Relaxed structures: Pb3MgSnTe5

In Pb3MgSnTe5, every Sn atom was replaced by Zn, Ge or Pt. Each began in the structure of Pb3MgSnTe5, and the atoms and the lattice relaxed within its symmetry.

Pb3MgSnTe5 (R3m), relaxed in BEEF-vdW (VASP):
{"group": "R3m", "cell": {"a": 4.577, "c": 56.457}, "sites": [["Mg", "3a", 0, 0, 0.2002], ["Pb", "3a", 0, 0, 0.4002], ["Pb", "3a", 0, 0, 0.5976], ["Pb", "3a", 0, 0, 0.803], ["Sn", "3a", 0, 0, 0.9988], ["Te", "3a", 0, 0, 0.1017], ["Te", "3a", 0, 0, 0.2992], ["Te", "3a", 0, 0, 0.5056], ["Te", "3a", 0, 0, 0.6986], ["Te", "3a", 0, 0, 0.8952]]}

Pb3MgSnTe5 (R3m), relaxed in r2SCAN+SOC (our DFT code):
{"group": "R3m", "cell": {"a": 4.506, "c": 55.591}, "sites": [["Mg", "3a", 0, 0, 0.7998], ["Pb", "3a", 0, 0, 0.1974], ["Pb", "3a", 0, 0, 0.402], ["Pb", "3a", 0, 0, 0.6], ["Sn", "3a", 0, 0, 0.0011], ["Te", "3a", 0, 0, 0.1044], ["Te", "3a", 0, 0, 0.3017], ["Te", "3a", 0, 0, 0.4947], ["Te", "3a", 0, 0, 0.7004], ["Te", "3a", 0, 0, 0.8985]]}

Pb3MgSnTe5 (R3m), relaxed in PBEsol0 (our DFT code):
{"group": "R3m", "cell": {"a": 4.452, "c": 54.726}, "sites": [["Mg", "3a", 0, 0, 0.7997], ["Pb", "3a", 0, 0, 0.1973], ["Pb", "3a", 0, 0, 0.4021], ["Pb", "3a", 0, 0, 0.6], ["Sn", "3a", 0, 0, 0.0011], ["Te", "3a", 0, 0, 0.1043], ["Te", "3a", 0, 0, 0.3015], ["Te", "3a", 0, 0, 0.4949], ["Te", "3a", 0, 0, 0.7005], ["Te", "3a", 0, 0, 0.8985]]}

Pb3MgSnTe5 (R3m), relaxed in rev-vdW-DF2 (CP2K):
{"group": "R3m", "cell": {"a": 4.566, "c": 56.143}, "sites": [["Mg", "3a", 0, 0, 0.1993], ["Pb", "3a", 0, 0, 0.3999], ["Pb", "3a", 0, 0, 0.5976], ["Pb", "3a", 0, 0, 0.8023], ["Sn", "3a", 0, 0, 0.9987], ["Te", "3a", 0, 0, 0.1019], ["Te", "3a", 0, 0, 0.2997], ["Te", "3a", 0, 0, 0.5055], ["Te", "3a", 0, 0, 0.6991], ["Te", "3a", 0, 0, 0.8959]]}

Pb3MgZnTe5 (R3m), unstable to distortion according to a learned potential, relaxed in PBEsol (our DFT code):
{"group": "R3m", "cell": {"a": 4.354, "c": 54.037}, "sites": [["Mg", "3a", 0, 0, 0.7984], ["Pb", "3a", 0, 0, 0.1984], ["Pb", "3a", 0, 0, 0.3986], ["Pb", "3a", 0, 0, 0.6037], ["Te", "3a", 0, 0, 0.1021], ["Te", "3a", 0, 0, 0.3073], ["Te", "3a", 0, 0, 0.4945], ["Te", "3a", 0, 0, 0.695], ["Te", "3a", 0, 0, 0.901], ["Zn", "3a", 0, 0, 0.0012]]}

Pb3MgZnTe5 (R3m), unstable to distortion according to a learned potential, relaxed in HSE06 (our DFT code):
{"group": "R3m", "cell": {"a": 4.402, "c": 54.624}, "sites": [["Mg", "3a", 0, 0, 0.7986], ["Pb", "3a", 0, 0, 0.1982], ["Pb", "3a", 0, 0, 0.399], ["Pb", "3a", 0, 0, 0.6034], ["Te", "3a", 0, 0, 0.1023], ["Te", "3a", 0, 0, 0.3068], ["Te", "3a", 0, 0, 0.4944], ["Te", "3a", 0, 0, 0.6953], ["Te", "3a", 0, 0, 0.9007], ["Zn", "3a", 0, 0, 0.0013]]}

Pb3MgZnTe5 (R3m), unstable to distortion according to a learned potential, relaxed in rev-vdW-DF2 (CP2K):
{"group": "R3m", "cell": {"a": 4.462, "c": 55.276}, "sites": [["Mg", "3a", 0, 0, 0.7983], ["Pb", "3a", 0, 0, 0.1983], ["Pb", "3a", 0, 0, 0.3986], ["Pb", "3a", 0, 0, 0.6034], ["Te", "3a", 0, 0, 0.1025], ["Te", "3a", 0, 0, 0.3074], ["Te", "3a", 0, 0, 0.4946], ["Te", "3a", 0, 0, 0.6952], ["Te", "3a", 0, 0, 0.901], ["Zn", "3a", 0, 0, 0.0008]]}

Pb3MgGeTe5 (R3m), relaxed in PBEsol (our DFT code):
{"group": "R3m", "cell": {"a": 4.395, "c": 54.314}, "sites": [["Ge", "3a", 0, 0, 0.0011], ["Mg", "3a", 0, 0, 0.7989], ["Pb", "3a", 0, 0, 0.198], ["Pb", "3a", 0, 0, 0.3996], ["Pb", "3a", 0, 0, 0.6026], ["Te", "3a", 0, 0, 0.1029], ["Te", "3a", 0, 0, 0.3052], ["Te", "3a", 0, 0, 0.4946], ["Te", "3a", 0, 0, 0.6969], ["Te", "3a", 0, 0, 0.9001]]}

Pb3MgGeTe5 (R3m), relaxed in HSE06 (our DFT code):
{"group": "R3m", "cell": {"a": 4.437, "c": 54.883}, "sites": [["Ge", "3a", 0, 0, 0.9988], ["Mg", "3a", 0, 0, 0.201], ["Pb", "3a", 0, 0, 0.3975], ["Pb", "3a", 0, 0, 0.6001], ["Pb", "3a", 0, 0, 0.8021], ["Te", "3a", 0, 0, 0.1001], ["Te", "3a", 0, 0, 0.303], ["Te", "3a", 0, 0, 0.5055], ["Te", "3a", 0, 0, 0.6949], ["Te", "3a", 0, 0, 0.897]]}

Pb3MgGeTe5 (R3m), relaxed in PBEsol0 (our DFT code):
{"group": "R3m", "cell": {"a": 4.387, "c": 54.266}, "sites": [["Ge", "3a", 0, 0, 0.9988], ["Mg", "3a", 0, 0, 0.201], ["Pb", "3a", 0, 0, 0.3975], ["Pb", "3a", 0, 0, 0.6002], ["Pb", "3a", 0, 0, 0.802], ["Te", "3a", 0, 0, 0.1], ["Te", "3a", 0, 0, 0.303], ["Te", "3a", 0, 0, 0.5053], ["Te", "3a", 0, 0, 0.695], ["Te", "3a", 0, 0, 0.8972]]}

Pb3MgPtTe5 (R3m), relaxed in PBEsol (our DFT code):
{"group": "R3m", "cell": {"a": 4.261, "c": 55.093}, "sites": [["Mg", "3a", 0, 0, 0.7984], ["Pb", "3a", 0, 0, 0.1984], ["Pb", "3a", 0, 0, 0.398], ["Pb", "3a", 0, 0, 0.6046], ["Pt", "3a", 0, 0, 0.0019], ["Te", "3a", 0, 0, 0.1007], ["Te", "3a", 0, 0, 0.3113], ["Te", "3a", 0, 0, 0.4936], ["Te", "3a", 0, 0, 0.6913], ["Te", "3a", 0, 0, 0.9017]]}

Pb3MgPtTe5 (R3m), relaxed in BEEF-vdW (VASP):
{"group": "R3m", "cell": {"a": 4.385, "c": 56.392}, "sites": [["Mg", "3a", 0, 0, 0.7988], ["Pb", "3a", 0, 0, 0.1983], ["Pb", "3a", 0, 0, 0.3986], ["Pb", "3a", 0, 0, 0.6045], ["Pt", "3a", 0, 0, 0.002], ["Te", "3a", 0, 0, 0.1012], ["Te", "3a", 0, 0, 0.3112], ["Te", "3a", 0, 0, 0.493], ["Te", "3a", 0, 0, 0.6912], ["Te", "3a", 0, 0, 0.9012]]}

Pb3MgPtTe5 (R3m), relaxed in r2SCAN+SOC (our DFT code):
{"group": "R3m", "cell": {"a": 4.292, "c": 56.229}, "sites": [["Mg", "3a", 0, 0, 0.2009], ["Pb", "3a", 0, 0, 0.3959], ["Pb", "3a", 0, 0, 0.6012], ["Pb", "3a", 0, 0, 0.8014], ["Pt", "3a", 0, 0, 0.9981], ["Te", "3a", 0, 0, 0.0987], ["Te", "3a", 0, 0, 0.3088], ["Te", "3a", 0, 0, 0.5071], ["Te", "3a", 0, 0, 0.6887], ["Te", "3a", 0, 0, 0.8993]]}

Pb3MgPtTe5 (R3m), relaxed in HSE06 (our DFT code):
{"group": "R3m", "cell": {"a": 4.303, "c": 55.471}, "sites": [["Mg", "3a", 0, 0, 0.2013], ["Pb", "3a", 0, 0, 0.3954], ["Pb", "3a", 0, 0, 0.6017], ["Pb", "3a", 0, 0, 0.8015], ["Pt", "3a", 0, 0, 0.998], ["Te", "3a", 0, 0, 0.0986], ["Te", "3a", 0, 0, 0.3091], ["Te", "3a", 0, 0, 0.5067], ["Te", "3a", 0, 0, 0.6885], ["Te", "3a", 0, 0, 0.8993]]}

Pb3MgGeTe5 (R3m), held on the lattice of Pb3MgSnTe5, relaxed in r2SCAN (our DFT code):
{"group": "R3m", "cell": {"a": 4.511, "c": 55.601}, "sites": [["Ge", "3a", 0, 0, 0.002], ["Mg", "3a", 0, 0, 0.8006], ["Pb", "3a", 0, 0, 0.1989], ["Pb", "3a", 0, 0, 0.4006], ["Pb", "3a", 0, 0, 0.6034], ["Te", "3a", 0, 0, 0.1017], ["Te", "3a", 0, 0, 0.304], ["Te", "3a", 0, 0, 0.4935], ["Te", "3a", 0, 0, 0.6962], ["Te", "3a", 0, 0, 0.8991]]}

Pb3MgGeTe5 (R3m), held on the lattice of Pb3MgSnTe5, relaxed in PBEsol (our DFT code):
{"group": "R3m", "cell": {"a": 4.459, "c": 54.769}, "sites": [["Ge", "3a", 0, 0, 0.9989], ["Mg", "3a", 0, 0, 0.201], ["Pb", "3a", 0, 0, 0.3974], ["Pb", "3a", 0, 0, 0.6004], ["Pb", "3a", 0, 0, 0.8019], ["Te", "3a", 0, 0, 0.0999], ["Te", "3a", 0, 0, 0.3031], ["Te", "3a", 0, 0, 0.5052], ["Te", "3a", 0, 0, 0.6949], ["Te", "3a", 0, 0, 0.8973]]}

Pb3MgGeTe5 (R3m), held on the lattice of Pb3MgSnTe5, relaxed in HSE06 (our DFT code):
{"group": "R3m", "cell": {"a": 4.501, "c": 55.382}, "sites": [["Ge", "3a", 0, 0, 0.0019], ["Mg", "3a", 0, 0, 0.8004], ["Pb", "3a", 0, 0, 0.1988], ["Pb", "3a", 0, 0, 0.4006], ["Pb", "3a", 0, 0, 0.6033], ["Te", "3a", 0, 0, 0.1019], ["Te", "3a", 0, 0, 0.3041], ["Te", "3a", 0, 0, 0.4935], ["Te", "3a", 0, 0, 0.6962], ["Te", "3a", 0, 0, 0.8991]]}

Pb3MgGeTe5 (R3m), held on the lattice of Pb3MgSnTe5, relaxed in rev-vdW-DF2 (CP2K):
{"group": "R3m", "cell": {"a": 4.564, "c": 56.136}, "sites": [["Ge", "3a", 0, 0, 0.0024], ["Mg", "3a", 0, 0, 0.8025], ["Pb", "3a", 0, 0, 0.1996], ["Pb", "3a", 0, 0, 0.4011], ["Pb", "3a", 0, 0, 0.6037], ["Te", "3a", 0, 0, 0.101], ["Te", "3a", 0, 0, 0.3028], ["Te", "3a", 0, 0, 0.493], ["Te", "3a", 0, 0, 0.6956], ["Te", "3a", 0, 0, 0.8983]]}
